Relaxed structures: Ge4Si3

Biaxial strain was applied to Ge4Si3 in the (0001) plane. Positive strain is tensile. Indices refer to the conventional cell of the ordered crystal (R3m). On the cubic axes of the simpler crystal in which Si and Ge aren't told apart, (0001) is of the type {111}. The atoms and the rest of the lattice relaxed, so that the only stress is the imposed one.

Ge4Si3 (R3m), relaxed in PBE (CP2K):
{"group": "R3m", "cell": {"a": 3.985, "c": 68.322}, "sites": [["Ge", "3a", 0, 0, 0.1437], ["Ge", "3a", 0, 0, 0.2859], ["Ge", "3a", 0, 0, 0.4298], ["Ge", "3a", 0, 0, 0.57], ["Ge", "3a", 0, 0, 0.6065], ["Ge", "3a", 0, 0, 0.7138], ["Ge", "3a", 0, 0, 0.7504], ["Ge", "3a", 0, 0, 0.9998], ["Si", "3a", 0, 0, 0.0355], ["Si", "3a", 0, 0, 0.1794], ["Si", "3a", 0, 0, 0.3214], ["Si", "3a", 0, 0, 0.4653], ["Si", "3a", 0, 0, 0.857], ["Si", "3a", 0, 0, 0.8916]]}

Ge4Si3 (R3m), -1.2% biaxial strain in the (0001) plane, relaxed in PBEsol (VASP):
{"group": "R3m", "cell": {"a": 3.884, "c": 67.717}, "sites": [["Ge", "3a", 0, 0, 0.1436], ["Ge", "3a", 0, 0, 0.286], ["Ge", "3a", 0, 0, 0.4297], ["Ge", "3a", 0, 0, 0.5704], ["Ge", "3a", 0, 0, 0.6065], ["Ge", "3a", 0, 0, 0.714], ["Ge", "3a", 0, 0, 0.7501], ["Ge", "3a", 0, 0, 0], ["Si", "3a", 0, 0, 0.0354], ["Si", "3a", 0, 0, 0.1791], ["Si", "3a", 0, 0, 0.3213], ["Si", "3a", 0, 0, 0.465], ["Si", "3a", 0, 0, 0.857], ["Si", "3a", 0, 0, 0.8918]]}

Ge4Si3 (R3m), -1.2% biaxial strain in the (0001) plane, relaxed in PBE (CP2K):
{"group": "R3m", "cell": {"a": 3.937, "c": 68.612}, "sites": [["Ge", "3a", 0, 0, 0.1438], ["Ge", "3a", 0, 0, 0.286], ["Ge", "3a", 0, 0, 0.4299], ["Ge", "3a", 0, 0, 0.5701], ["Ge", "3a", 0, 0, 0.6064], ["Ge", "3a", 0, 0, 0.7139], ["Ge", "3a", 0, 0, 0.7503], ["Ge", "3a", 0, 0, 0.9999], ["Si", "3a", 0, 0, 0.0354], ["Si", "3a", 0, 0, 0.1793], ["Si", "3a", 0, 0, 0.3213], ["Si", "3a", 0, 0, 0.4652], ["Si", "3a", 0, 0, 0.857], ["Si", "3a", 0, 0, 0.8915]]}

Ge4Si3 (R3m), -2.4% biaxial strain in the (0001) plane, relaxed in PBEsol (VASP):
{"group": "R3m", "cell": {"a": 3.837, "c": 68.068}, "sites": [["Ge", "3a", 0, 0, 0.0001], ["Ge", "3a", 0, 0, 0.1437], ["Ge", "3a", 0, 0, 0.2862], ["Ge", "3a", 0, 0, 0.4298], ["Ge", "3a", 0, 0, 0.5705], ["Ge", "3a", 0, 0, 0.6064], ["Ge", "3a", 0, 0, 0.7141], ["Ge", "3a", 0, 0, 0.75], ["Si", "3a", 0, 0, 0.0353], ["Si", "3a", 0, 0, 0.179], ["Si", "3a", 0, 0, 0.3212], ["Si", "3a", 0, 0, 0.4649], ["Si", "3a", 0, 0, 0.8571], ["Si", "3a", 0, 0, 0.8917]]}

Ge4Si3 (R3m), -2.4% biaxial strain in the (0001) plane, relaxed in PBE (CP2K):
{"group": "R3m", "cell": {"a": 3.89, "c": 68.923}, "sites": [["Ge", "3a", 0, 0, 0.2498], ["Ge", "3a", 0, 0, 0.286], ["Ge", "3a", 0, 0, 0.3937], ["Ge", "3a", 0, 0, 0.4298], ["Ge", "3a", 0, 0, 0.57], ["Ge", "3a", 0, 0, 0.7139], ["Ge", "3a", 0, 0, 0.8561], ["Ge", "3a", 0, 0, 0], ["Si", "3a", 0, 0, 0.1086], ["Si", "3a", 0, 0, 0.1429], ["Si", "3a", 0, 0, 0.5349], ["Si", "3a", 0, 0, 0.6788], ["Si", "3a", 0, 0, 0.8208], ["Si", "3a", 0, 0, 0.9647]]}

Ge4Si3 (R3m), -3.6% biaxial strain in the (0001) plane, relaxed in PBEsol (VASP):
{"group": "R3m", "cell": {"a": 3.789, "c": 68.482}, "sites": [["Ge", "3a", 0, 0, 0.2502], ["Ge", "3a", 0, 0, 0.2858], ["Ge", "3a", 0, 0, 0.3938], ["Ge", "3a", 0, 0, 0.4294], ["Ge", "3a", 0, 0, 0.5701], ["Ge", "3a", 0, 0, 0.7137], ["Ge", "3a", 0, 0, 0.8561], ["Ge", "3a", 0, 0, 0.9997], ["Si", "3a", 0, 0, 0.1085], ["Si", "3a", 0, 0, 0.1427], ["Si", "3a", 0, 0, 0.5353], ["Si", "3a", 0, 0, 0.6789], ["Si", "3a", 0, 0, 0.8211], ["Si", "3a", 0, 0, 0.9648]]}

Ge4Si3 (R3m), -3.6% biaxial strain in the (0001) plane, relaxed in PBE (CP2K):
{"group": "R3m", "cell": {"a": 3.842, "c": 69.253}, "sites": [["Ge", "3a", 0, 0, 0.0002], ["Ge", "3a", 0, 0, 0.144], ["Ge", "3a", 0, 0, 0.2862], ["Ge", "3a", 0, 0, 0.4301], ["Ge", "3a", 0, 0, 0.5703], ["Ge", "3a", 0, 0, 0.6062], ["Ge", "3a", 0, 0, 0.7141], ["Ge", "3a", 0, 0, 0.7501], ["Si", "3a", 0, 0, 0.0352], ["Si", "3a", 0, 0, 0.1791], ["Si", "3a", 0, 0, 0.3211], ["Si", "3a", 0, 0, 0.465], ["Si", "3a", 0, 0, 0.8572], ["Si", "3a", 0, 0, 0.8913]]}

Ge4Si3 (R3m), -3.6% biaxial strain in the (0001) plane, other dimensions held, relaxed in PBEsol (VASP):
{"group": "R3m", "cell": {"a": 3.789, "c": 67.409}, "sites": [["Ge", "3a", 0, 0, 0.2501], ["Ge", "3a", 0, 0, 0.2858], ["Ge", "3a", 0, 0, 0.3937], ["Ge", "3a", 0, 0, 0.4294], ["Ge", "3a", 0, 0, 0.5702], ["Ge", "3a", 0, 0, 0.7138], ["Ge", "3a", 0, 0, 0.8562], ["Ge", "3a", 0, 0, 0.9998], ["Si", "3a", 0, 0, 0.1084], ["Si", "3a", 0, 0, 0.1428], ["Si", "3a", 0, 0, 0.5352], ["Si", "3a", 0, 0, 0.6788], ["Si", "3a", 0, 0, 0.821], ["Si", "3a", 0, 0, 0.9647]]}

Ge4Si3 (R3m), -3.6% biaxial strain in the (0001) plane, other dimensions held, relaxed in PBE (CP2K):
{"group": "R3m", "cell": {"a": 3.842, "c": 68.32}, "sites": [["Ge", "3a", 0, 0, 0.0001], ["Ge", "3a", 0, 0, 0.1439], ["Ge", "3a", 0, 0, 0.2861], ["Ge", "3a", 0, 0, 0.43], ["Ge", "3a", 0, 0, 0.5703], ["Ge", "3a", 0, 0, 0.6062], ["Ge", "3a", 0, 0, 0.7141], ["Ge", "3a", 0, 0, 0.7501], ["Si", "3a", 0, 0, 0.0353], ["Si", "3a", 0, 0, 0.1792], ["Si", "3a", 0, 0, 0.3212], ["Si", "3a", 0, 0, 0.465], ["Si", "3a", 0, 0, 0.8571], ["Si", "3a", 0, 0, 0.8914]]}
